Crystal record: ScTaN2F2 (P-4m2)

ScTaN2F2 was derived from YTaN2F2 (P-4m2; itself made from ZrO2 by substitution) by replacing Y by Sc.

VASP relaxed the cell in PBE, with PBE PAW potentials (N, F, Sc_sv, Ta_pv), a 520 eV cutoff, Gaussian smearing of 0.02 eV. That geometry also served for G0W0@PBE (ABINIT). A copy was also relaxed with the machine-learned potential SevenNet-0.

Computing times, on virtual CPUs of a shared server
Method | k-points | One run
PBE (VASP) | 7×7×4 | not given
G0W0@PBE (ABINIT) | 3×3×2 | 19 min on 4 CPUs
SevenNet-0 | n/a | under 1 s on 1 CPU
One run is the wall time to compute the 6-atom cell from scratch, at fixed geometry with those k-points, plus any analysis of its bands, orbitals and charges, which differs between methods.

A machine-learned potential finds that this structure, once disturbed, distorts and gains at least 67 meV per atom. The G0W0@PBE k-mesh misses a band edge, which was reached by a step of 0.44 eV along the PBE bands.

The crystal is tetragonal (P-4m2). Its primitive cell in JSON:
{"lattice_angstrom": [[3.5758, 0.0, 0.0], [0.0, 3.5758, 0.0], [0.0, 0.0, 5.4289]], "species": ["N", "N", "F", "F", "Sc", "Ta"], "fractional": [[0.0, 0.5, 0.8223], [0.5, 0.0, 0.1777], [0.0, 0.5, 0.326], [0.5, 0.0, 0.674], [0.5, 0.5, 0.5], [0.0, 0.0, 0.0]]}

At 0 K, PBE finds it unstable, with imaginary vibration at the zone centre (down to 27i cm⁻¹).

Band gap (eV): PBE gives 2.47, G0W0@PBE gives 3.81
Formation energy (eV/atom): PBE gives −2.135, SevenNet-0 gives −2.211
Volume per atom (Å³): PBE gives 11.57, SevenNet-0 gives 11.42
Highest TO phonon at Γ (cm⁻¹): PBE gives 607, SevenNet-0 gives 629

In PBE the gap is indirect; the valence edge is mainly N p; the conduction edge is mainly Ta d.